Trigonal TaSbCl from first principles

This crystal was built from TaAsI (P3m1; itself made from VSe2 by substitution) by replacing As by Sb, then replacing I by Cl.

How was it computed?
The geometry is from PBE+D3(BJ) (GPAW, 550 eV cutoff) under symmetry constraints.

Computing times, on virtual CPUs of a shared server
Method | k-points | One run
PBE+D3(BJ) (GPAW) | 13×13×6 | 94 s on 2 CPUs
One run is the wall time to compute the 3-atom cell from scratch, at fixed geometry with those k-points, plus any analysis of its bands, orbitals and charges, which differs between methods.

The cell's proportions changed by 30% as it relaxed. A machine-learned potential finds that this structure, once disturbed, distorts and gains at least 32 meV per atom. The density of states is a broadened average over interpolated bands, and can be 20% or more from the value at the Fermi level itself. The orbitals' densities at the program's own Fermi level add up to more than the PBE+D3(BJ) density of states. Two such values in three are over 10% too low, and some by half. The Fermi velocity is from interpolated bands, which at times puts it 10 to 20% too low.

Where are the atoms?
The crystal is trigonal (P3m1). Its primitive cell in fractional coordinates:
a, b, c = 3.146, 3.146, 7.477 Å; α, β, γ = 90°, 90°, 120°
Sb 0.3333 0.6667 0.2867
Cl 0.6667 0.3333 0.7395
Ta 0 0 0.9738

What does the calculation predict?
Property | PBE+D3(BJ)
Formation energy (eV/atom) | −0.427
Volume per atom (Å³) | 21.36
Density of states at E_F (states/eV per atom) | 0.41
Mean Fermi velocity (10⁵ m/s) | 5.5

It has no band gap in PBE+D3(BJ), and the states at the Fermi level are mainly Ta d.